Relaxed structures: CoPdAs

The crystal structure of CoPdAs was changed from P4/nmm to Pnma or F-43m. The composition was held, and the atoms and the lattice relaxed within each structure's symmetry.

CoPdAs (P4/nmm), relaxed in LDA (our DFT code):
{"group": "P4/nmm", "origin": 2, "cell": {"a": 3.62, "c": 5.981}, "sites": [["As", "2c", 0.25, 0.25, 0.2314], ["Co", "2a", 0.25, 0.75, 0], ["Pd", "2c", 0.25, 0.25, 0.6343]]}

CoPdAs (Pnma), relaxed in r2SCAN (VASP):
{"group": "Pnma", "cell": {"a": 6.5, "b": 3.647, "c": 6.818}, "sites": [["As", "4c", 0.2194, 0.75, 0.1252], ["Co", "4c", 0.1366, 0.25, 0.9302], ["Pd", "4c", 0.0297, 0.25, 0.3397]]}

CoPdAs (Pnma), relaxed in PBEsol (VASP):
{"group": "Pnma", "cell": {"a": 6.389, "b": 3.625, "c": 6.833}, "sites": [["As", "4c", 0.2213, 0.75, 0.1265], ["Co", "4c", 0.1377, 0.25, 0.9316], ["Pd", "4c", 0.0292, 0.25, 0.3395]]}

CoPdAs (Pnma), relaxed in LDA (our DFT code):
{"group": "Pnma", "cell": {"a": 6.337, "b": 3.591, "c": 6.764}, "sites": [["As", "4c", 0.2208, 0.75, 0.1263], ["Co", "4c", 0.1376, 0.25, 0.9312], ["Pd", "4c", 0.0292, 0.25, 0.3397]]}

CoPdAs (F-43m), relaxed in PBEsol (VASP):
{"group": "F-43m", "cell": {"a": 5.587}, "sites": [["As", "4c", 0.25, 0.25, 0.25], ["Co", "4a", 0, 0, 0], ["Pd", "4b", 0, 0, 0.5]]}

CoPdAs (F-43m), relaxed in LDA (our DFT code):
{"group": "F-43m", "cell": {"a": 5.534}, "sites": [["As", "4c", 0.25, 0.25, 0.25], ["Co", "4a", 0, 0, 0], ["Pd", "4b", 0, 0, 0.5]]}
